Relaxed structures: HfTiTe4

In HfTiTe4, every Te atom was replaced by S or Se. Each began in the structure of HfTiTe4, and the atoms and the lattice relaxed within its symmetry.

HfTiTe4 (C2/m), relaxed in BEEF-vdW (VASP):
{"group": "C2/m", "cell": {"a": 15.439, "b": 3.886, "c": 6.767, "beta": 115.75}, "sites": [["Hf", "2a", 0, 0, 0], ["Te", "4i", 0.1246, 0, 0.7833], ["Te", "4i", 0.1275, 0.5, 0.3012], ["Ti", "2d", 0, 0.5, 0.5]]}

HfTiSe4 (C2/m), relaxed in r2SCAN+D3(BJ) (VASP):
{"group": "C2/m", "cell": {"a": 13.751, "b": 3.652, "c": 6.321, "beta": 117.27}, "sites": [["Hf", "2a", 0, 0, 0], ["Se", "4i", 0.1243, 0, 0.7817], ["Se", "4i", 0.1269, 0.5, 0.302], ["Ti", "2d", 0, 0.5, 0.5]]}

HfTiSe4 (C2/m), relaxed in rev-vdW-DF2 (VASP):
{"group": "C2/m", "cell": {"a": 13.698, "b": 3.632, "c": 6.287, "beta": 117.19}, "sites": [["Hf", "2a", 0, 0, 0], ["Se", "4i", 0.1271, 0, 0.7842], ["Se", "4i", 0.1301, 0.5, 0.3054], ["Ti", "2d", 0, 0.5, 0.5]]}

HfTiSe4 (C2/m), relaxed in BEEF-vdW (VASP):
{"group": "C2/m", "cell": {"a": 14.669, "b": 3.683, "c": 6.376, "beta": 115.67}, "sites": [["Hf", "2a", 0, 0, 0], ["Se", "4i", 0.1164, 0, 0.7738], ["Se", "4i", 0.1194, 0.5, 0.2946], ["Ti", "2d", 0, 0.5, 0.5]]}
